Computed properties of Mg4SnSiGe2O12 (P1)

Mg4SnSiGe2O12 was derived from MgGeO3 (Cm; itself made from Ga2O3 by substitution) by making a 1 + 1 superlattice of Ge and Sn (100) planes (on the ordered crystal's own axes), then replacing 50% of the Sn by Si in an ordered pattern.

How was it computed?
Structure relaxed by PBEsol in the program VASP. Also run on that structure: the hybrid HSE06@PBE (GPAW).

Computing times, on virtual CPUs of a shared server
Method | k-points | One run
PBEsol (VASP) | 4×3×4 | not given
TPSS (VASP) | 4×3×4 | not given
HSE06@PBE (GPAW) | 2×2×2 | 3.5 min on 4 CPUs
One run is the wall time to compute the 20-atom cell from scratch, at fixed geometry with those k-points, plus any analysis of its bands, orbitals and charges, which differs between methods.

What does the calculation predict?
Property | Method and value
Band gap (eV) | PBEsol gives 0.62, HSE06@PBE gives 2.37
Formation energy (eV/atom) | PBEsol gives −2.196
Volume per atom (Å³) | PBEsol gives 11.03

In PBEsol the gap is indirect; the valence edge is mainly O p.

What is known of its stability?
At 0 K, the machine-learned potential SevenNet-l3i5 finds no imaginary vibration at the zone centre. Its PBEsol energy of mixing from Mg2SnGeO6 and Mg2SiGeO6 in the Cm structure is −19 meV/atom.

Where are the atoms?
The crystal is triclinic (P1). Its primitive cell in POSCAR format:
Mg4SnSiGe2O12
1.0
6.0131 0.0043 0.0045
1.5088 1.3662 6.1639
3.0023 -5.9659 -0.0586
O Mg Si Sn Ge
12 4 1 1 2
Direct
0.1497 0.9829 0.2099
0.6025 0.9772 0.3025
0.3585 0.039 0.7605
0.8714 0.0332 0.7464
0.1128 0.3519 0.5977
0.6233 0.3451 0.5838
0.3271 0.6423 0.455
0.8968 0.6427 0.4532
0.1103 0.6858 0.8652
0.682 0.689 0.8635
0.3762 0.3467 0.0851
0.8574 0.3492 0.099
0.5203 0.2826 0.3139
0.0286 0.2903 0.3028
0.4471 0.805 0.2014
0.9465 0.809 0.2021
0.0093 0.6389 0.6624
0.4914 0.6894 0.6714
0.0356 0.2016 0.8189
0.553 0.1983 0.8053